Relaxed structures: Cd2SeTe

The crystal structure of Cd2SeTe was changed from R3m to P3m1 or P-4m2. The composition was held, and the atoms and the lattice relaxed within each structure's symmetry.

Cd2SeTe (R3m), relaxed in PBE (Quantum ESPRESSO):
{"group": "R3m", "cell": {"a": 4.538, "c": 22.23}, "sites": [["Cd", "3a", 0, 0, 0.0052], ["Cd", "3a", 0, 0, 0.4951], ["Se", "3a", 0, 0, 0.1258], ["Te", "3a", 0, 0, 0.624]]}
